Relaxed structures: Sn3SiO8

In Sn3SiO8, every Sn atom was replaced by Ti, Ge or Hf. Each began in the structure of Sn3SiO8, and the atoms and the lattice relaxed within its symmetry.

Ti3SiO8 (Cmmm), held on the lattice of Sn3SiO8, relaxed in PBEsol (VASP):
{"group": "Cmmm", "cell": {"a": 6.533, "b": 6.546, "c": 6.184}, "sites": [["O", "4g", 0.2018, 0, 0], ["O", "4h", 0.1927, 0, 0.5], ["O", "8n", 0, 0.3157, 0.2283], ["Si", "2b", 0, 0.5, 0], ["Ti", "2c", 0, 0.5, 0.5], ["Ti", "4k", 0, 0, 0.2421]]}
